Relaxed structures: HfZr3O8

In HfZr3O8, every O atom was replaced by S or Se. Each began in the structure of HfZr3O8, and the atoms and the lattice relaxed within its symmetry.

HfZr3O8 (R-3m), unstable to distortion according to a learned potential, relaxed in r2SCAN (VASP):
{"group": "R-3m", "cell": {"a": 3.59, "c": 35.175}, "sites": [["Hf", "3a", 0, 0, 0], ["O", "6c", 0, 0, 0.0616], ["O", "6c", 0, 0, 0.1877], ["O", "6c", 0, 0, 0.3132], ["O", "6c", 0, 0, 0.4371], ["Zr", "3b", 0, 0, 0.5], ["Zr", "6c", 0, 0, 0.2506]]}

HfZr3S8 (R-3m), unstable to distortion according to a learned potential, relaxed in r2SCAN (VASP):
{"group": "R-3m", "cell": {"a": 4.703, "c": 36.693}, "sites": [["Hf", "3a", 0, 0, 0], ["S", "6c", 0, 0, 0.0688], ["S", "6c", 0, 0, 0.1806], ["S", "6c", 0, 0, 0.3208], ["S", "6c", 0, 0, 0.43], ["Zr", "3b", 0, 0, 0.5], ["Zr", "6c", 0, 0, 0.2506]]}
